Relaxed structures: In3P2As

Biaxial strain was applied to In3P2As in the (0001) plane. Positive strain is tensile. Indices refer to the conventional cell of the ordered crystal (P3m1). On the cubic axes of the simpler crystal in which P and As aren't told apart, (0001) is of the type {111}. The atoms and the rest of the lattice relaxed, so that the only stress is the imposed one.

In3P2As (P3m1), -1.5% biaxial strain in the (0001) plane, relaxed in LDA:
{"group": "P3m1", "cell": {"a": 4.103, "c": 10.304}, "sites": [["As", "1b", "1/3", "2/3", 0.5807], ["In", "1a", 0, 0, 0.0013], ["In", "1b", "1/3", "2/3", 0.3287], ["In", "1c", "2/3", "1/3", 0.6744], ["P", "1a", 0, 0, 0.2462], ["P", "1c", "2/3", "1/3", 0.9187]]}

In3P2As (P3m1), -0.75% biaxial strain in the (0001) plane, relaxed in LDA:
{"group": "P3m1", "cell": {"a": 4.135, "c": 10.254}, "sites": [["As", "1b", "1/3", "2/3", 0.5815], ["In", "1a", 0, 0, 0.0006], ["In", "1b", "1/3", "2/3", 0.328], ["In", "1c", "2/3", "1/3", 0.6737], ["P", "1a", 0, 0, 0.2469], ["P", "1c", "2/3", "1/3", 0.9194]]}

In3P2As (P3m1), +0.75% biaxial strain in the (0001) plane, relaxed in LDA:
{"group": "P3m1", "cell": {"a": 4.197, "c": 10.159}, "sites": [["As", "1b", "1/3", "2/3", 0.583], ["In", "1a", 0, 0, 0.9993], ["In", "1b", "1/3", "2/3", 0.3266], ["In", "1c", "2/3", "1/3", 0.6722], ["P", "1a", 0, 0, 0.2482], ["P", "1c", "2/3", "1/3", 0.9207]]}

In3P2As (P3m1), +1.5% biaxial strain in the (0001) plane, relaxed in LDA:
{"group": "P3m1", "cell": {"a": 4.228, "c": 10.112}, "sites": [["As", "1b", "1/3", "2/3", 0.5838], ["In", "1a", 0, 0, 0.9986], ["In", "1b", "1/3", "2/3", 0.326], ["In", "1c", "2/3", "1/3", 0.6714], ["P", "1a", 0, 0, 0.2489], ["P", "1c", "2/3", "1/3", 0.9213]]}

In3P2As (P3m1), +1.5% biaxial strain in the (0001) plane, other dimensions held, relaxed in LDA:
{"group": "P3m1", "cell": {"a": 4.228, "c": 10.206}, "sites": [["As", "1b", "1/3", "2/3", 0.5833], ["In", "1a", 0, 0, 0.9992], ["In", "1b", "1/3", "2/3", 0.3266], ["In", "1c", "2/3", "1/3", 0.672], ["P", "1a", 0, 0, 0.2483], ["P", "1c", "2/3", "1/3", 0.9207]]}
